Tetragonal ScCoAl5 from first principles

The starting structure is a calculated one from the Alexandria database (agm002134281).

How was it computed?
Our DFT code relaxed the cell in r2SCAN, with our DFT code's soft PAW datasets, plane waves to 500 eV, Gaussian smearing of 0.1 eV. A copy was also relaxed with PBEsol (our DFT code) and the machine-learned potential MACE-MPA-0.

Computing times, on virtual CPUs of a shared Intel Xeon server
Method | k-points | One run
r2SCAN (our DFT code) | 10×10×6 | 54 s on 1 CPU
PBEsol (our DFT code) | 10×10×6 | 52 s on 1 CPU
r2SCAN+rVV10 (VASP) | 10×10×6 | not given
r2SCAN-L (VASP) | 10×10×6 | not given
HSE06 (our DFT code) | 8×8×5 | 66 s on 4 CPUs
HSE12s+SOC (our DFT code) | 8×8×5 | 5.8 min on 8 CPUs
MACE-MPA-0 | n/a | under 1 s on 1 CPU
PBEsol+DMFT (w2dynamics) | 10×10×6 | not given
One run is the wall time to compute the 7-atom cell from scratch, at fixed geometry with those k-points, plus any analysis of its bands, orbitals and charges, which differs between methods. DMFT's k-points and times are for primitive cells, which can have fewer atoms, and one run covers its bands and all the iterations of its loop.

The properties listed below are for a state with no moment on Co. The resistivity is only the part that phonons cause in a perfect, ordered crystal, by the Boltzmann equation with harmonic phonons and no thermal expansion. In tests, half of 74 compounds measured 1.1 to 2 times r2SCAN's value, or 1.2 to 2.1 times PBEsol's, in part from their defects. A quarter measured more, carbides often several times as much, and a few about a third less than was computed. The mean over directions is the inverse of the mean conductivity, and is near a polycrystal's value. The density of states is a broadened average over interpolated bands, and can be 20% or more from the value at the Fermi level itself.

Where are the atoms?
Tetragonal, P4/mmm (No. 123), with a = 4.102 Å, c = 6.631 Å
Al 1c (1/2, 1/2, 0), 4i (0, 1/2, 0.306)
Sc 1a (0, 0, 0)
Co 1b (0, 0, 1/2)

What is known of its stability?
At 0 K, r2SCAN finds no imaginary vibration in a supercell of 126 atoms.

What does the calculation predict?
Property | r2SCAN | PBEsol | MACE-MPA-0
Formation energy (eV/atom) | −0.491 | −0.498 | −0.485
Volume per atom (Å³) | 15.94 | 15.81 | 16.19
Resistivity from phonons at 300 K (mean over directions), in μΩ cm | 10.81 | 10.88 | n/a
Bulk modulus (GPa) | n/a | 106 | 112
Density of states at E_F (states/eV per atom) | 0.30 | 0.32 | n/a
Shear modulus (GPa) | n/a | 76 | 72

It has no band gap in r2SCAN, and the states at the Fermi level are mainly Al p, Co d and Sc d. It has none in HSE06 or HSE12s+SOC either. Dynamical mean-field theory (PBEsol+DMFT in w2dynamics; U = 7.3 eV and J = 0.88 eV on Co d) describes the paramagnet at 600 K. Such results depend on U and J. The paramagnet is a Fermi liquid. It has a mass enhancement of 1.1 and no large unscreened d moment.